Tetragonal Sn6SiGe from first principles

Sn6SiGe was built from Sn3Si (P-4m2; itself made from Sn by substitution) by making a 1 + 1 superlattice of Si and Ge (001) planes.

Method
Structure relaxed by PBEsol in the program VASP. Also run on that structure: MS2 (GPAW). Relaxed separately: the machine-learned potential PET-MAD-S 1.6.

Computing times, on virtual CPUs of a shared server
Method | k-points | One run
PBEsol (VASP) | 8×8×3 | not given
MS2 (GPAW) | 8×8×3 | 3.3 min on 8 CPUs
PET-MAD-S 1.6 | n/a | under 1 s on 1 CPU
One run is the wall time to compute the 8-atom cell from scratch, at fixed geometry with those k-points, plus any analysis of its bands, orbitals and charges, which differs between methods.

The density of states is a broadened average over interpolated bands, and can be 20% or more from the value at the Fermi level itself. The hardness isn't simulated, but is estimated as 0.151 times the shear modulus, by Teter's empirical rule. In tests on known covalent crystals, that was typically within 20% of the measured hardness, and at times 50% off. It leaves out the hardening of real samples by alloying, dopants and other defects.

Structure
The crystal is tetragonal (P-4m2). Its primitive cell in POSCAR format:
Sn6SiGe
1.0
4.4453 0 0
0 4.4453 0
0 0 12.627
Ge Si Sn
1 1 6
Direct
0 0 0.25
0 0 0.75
0 0.5 0.368
0 0.5 0.8634
0.5 0.5 0.9979
0.5 0.5 0.5021
0.5 0 0.132
0.5 0 0.6366

Properties
Property | PBEsol | PET-MAD-S 1.6 | MS2
Formation energy (eV/atom) | 0.068 | 0.075 | n/a
Volume per atom (Å³) | 31.19 | 31.75 | n/a
Bulk modulus (GPa) | 48 | 46 | n/a
Vickers hardness estimate (GPa) | 3.9 | 3.3 | n/a
Density of states within 0.4 eV of E_F (states/eV per atom) | 0.10 | n/a | 0.06
Shear modulus (GPa) | 26 | 22 | n/a
Debye temperature from elasticity (K) | 230 | 213 | n/a

It has no band gap in PBEsol, and the states at the Fermi level are mainly Sn p and Sn s.

Stability
At 0 K, PBEsol finds no imaginary vibration at the zone centre. In PBEsol it is unstable against its elements.